Relaxed structures: Ag3In4Sb

In Ag3In4Sb, every Sb atom was replaced by Sn or Bi. Each began in the structure of Ag3In4Sb, and the atoms and the lattice relaxed within its symmetry.

Ag3In4Sb (Pm), relaxed in PBEsol (VASP):
{"group": "Pm", "cell": {"a": 5.387, "b": 4.55, "c": 7.335, "beta": 94.31}, "sites": [["Ag", "1a", 0.1857, 0, 0.7625], ["Ag", "1a", 0.7015, 0, 0.4907], ["Ag", "1b", 0.8891, 0.5, 0.6993], ["In", "1a", 0.166, 0, 0.3106], ["In", "1b", 0.2409, 0.5, 0.0271], ["In", "1b", 0.3813, 0.5, 0.5745], ["In", "1b", 0.7446, 0.5, 0.2398], ["Sb", "1a", 0.691, 0, 0.8955]]}
